Relaxed structures: Co2NiAl

Films of Co2NiAl with (100) faces were cut to different thicknesses. Each has the bulk's composition, and bare surfaces. The in-plane lattice was held at the bulk's, and all atoms relaxed.

Co2NiAl (I-4m2), spin-polarized, relaxed in PBEsol (VASP):
{"group": "I-4m2", "cell": {"a": 3.625, "c": 6.648}, "sites": [["Al", "2c", 0, 0.5, 0.25], ["Co", "2a", 0, 0, 0], ["Co", "2d", 0, 0.5, 0.75], ["Ni", "2b", 0, 0, 0.5]]}

Co2NiAl (I-4m2), spin-polarized, relaxed in LDA (our DFT code):
{"group": "I-4m2", "cell": {"a": 3.576, "c": 6.609}, "sites": [["Al", "2c", 0, 0.5, 0.25], ["Co", "2a", 0, 0, 0], ["Co", "2d", 0, 0.5, 0.75], ["Ni", "2b", 0, 0, 0.5]]}

The (100) surface of Co2NiAl (I-4m2), 3.6 Å film, spin-polarized, relaxed in PBEsol (VASP):
8
Lattice="3.6252 0 0 0 6.6478 0 0 0 14.8131" pbc="T T F"
Al 0 1.766 6.283
Ni 1.813 6.485 6.484
Co 1.813 3.472 6.737
Co 0 4.897 6.752
Co 0 0.148 8.076
Co 1.813 1.574 8.061
Ni 0 3.161 8.329
Al 1.813 5.09 8.53

The (100) surface of Co2NiAl (I-4m2), 3.6 Å film, spin-polarized, relaxed in LDA (our DFT code):
8
Lattice="3.5759 0 0 0 6.6087 0 0 0 14.8131" pbc="T T F"
Al 0 1.78 6.28
Ni 1.788 6.408 6.484
Co 1.788 3.47 6.78
Co 0 4.863 6.818
Co 0 0.166 8.033
Co 1.788 1.559 7.995
Ni 0 3.103 8.329
Al 1.788 5.085 8.533

The (100) surface of Co2NiAl (I-4m2), 5.4 Å film, spin-polarized, relaxed in PBEsol (VASP):
12
Lattice="3.6252 0 0 0 6.6478 0 0 0 16.6261" pbc="T T F"
Al 0 1.658 6.458
Co 1.813 3.374 6.58
Co 0 4.943 6.559
Ni 1.813 6.633 6.569
Co 0 0.015 8.313
Co 1.813 1.671 8.313
Ni 0 3.308 8.313
Al 1.813 5.003 8.313
Co 1.813 3.374 10.046
Co 0 4.943 10.068
Ni 1.813 6.633 10.057
Al 0 1.658 10.168

The (100) surface of Co2NiAl (I-4m2), 5.4 Å film, spin-polarized, relaxed in LDA (our DFT code):
12
Lattice="3.5759 0 0 0 6.6087 0 0 0 16.6261" pbc="T T F"
Al 0 1.649 6.472
Co 1.788 3.36 6.61
Co 0 4.914 6.59
Ni 1.788 6.589 6.596
Co 0 0.018 8.313
Co 1.788 1.661 8.313
Ni 0 3.279 8.313
Al 1.788 4.974 8.313
Co 1.788 3.36 10.016
Co 0 4.914 10.036
Ni 1.788 6.589 10.03
Al 0 1.649 10.154

The (100) surface of Co2NiAl (I-4m2), 7.3 Å film, spin-polarized, relaxed in PBEsol (VASP):
16
Lattice="3.6252 0 0 0 6.6478 0 0 0 18.4392" pbc="T T F"
Al 0 1.68 6.46
Co 1.813 3.432 6.617
Co 0 4.94 6.553
Ni 1.813 6.568 6.564
Co 1.813 1.669 8.219
Co 0 6.614 8.244
Ni 0 3.351 8.344
Al 1.813 4.982 8.426
Al 0 1.659 10.013
Ni 1.813 0.028 10.096
Co 1.813 3.291 10.195
Co 0 4.993 10.22
Co 0 0.108 11.822
Co 1.813 1.616 11.886
Ni 0 3.244 11.875
Al 1.813 5.004 11.979

The (100) surface of Co2NiAl (I-4m2), 7.3 Å film, spin-polarized, relaxed in LDA (our DFT code):
16
Lattice="3.5759 0 0 0 6.6087 0 0 0 18.4392" pbc="T T F"
Al 0 1.676 6.492
Co 0 4.907 6.595
Ni 1.788 6.522 6.604
Co 1.788 3.429 6.657
Co 1.788 1.658 8.225
Co 0 6.574 8.252
Ni 0 3.327 8.358
Al 1.788 4.95 8.447
Al 0 1.646 9.992
Ni 1.788 0.023 10.081
Co 1.788 3.269 10.187
Co 0 4.963 10.214
Co 0 0.125 11.782
Co 1.788 1.603 11.844
Ni 0 3.217 11.836
Al 1.788 4.981 11.947

The (100) surface of Co2NiAl (I-4m2), 9.1 Å film, spin-polarized, relaxed in PBEsol (VASP):
20
Lattice="3.6252 0 0 0 6.6478 0 0 0 20.2523" pbc="T T F"
Al 0 1.682 6.43
Co 1.813 3.426 6.615
Co 0 4.933 6.583
Ni 1.813 6.577 6.558
Co 1.813 1.662 8.227
Co 0 0.015 8.261
Ni 0 3.308 8.343
Al 1.813 5.001 8.411
Ni 1.813 0.06 10.126
Al 0 1.637 10.126
Co 1.813 3.252 10.126
Co 0 4.997 10.126
Al 1.813 5.001 11.841
Ni 0 3.308 11.909
Co 0 0.015 11.991
Co 1.813 1.662 12.026
Co 1.813 3.426 13.637
Co 0 4.933 13.669
Ni 1.813 6.577 13.695
Al 0 1.682 13.822

The (100) surface of Co2NiAl (I-4m2), 9.1 Å film, spin-polarized, relaxed in LDA (our DFT code):
20
Lattice="3.5759 0 0 0 6.6087 0 0 0 20.2523" pbc="T T F"
Al 0 1.677 6.479
Co 0 4.905 6.646
Ni 1.788 6.528 6.61
Co 1.788 3.422 6.672
Co 1.788 1.652 8.242
Co 0 0.014 8.283
Ni 0 3.282 8.374
Al 1.788 4.972 8.445
Ni 1.788 0.062 10.126
Al 0 1.621 10.126
Co 1.788 3.229 10.126
Co 0 4.967 10.126
Al 1.788 4.972 11.807
Ni 0 3.282 11.878
Co 0 0.014 11.969
Co 1.788 1.652 12.01
Co 1.788 3.422 13.581
Co 0 4.905 13.607
Ni 1.788 6.528 13.642
Al 0 1.677 13.774
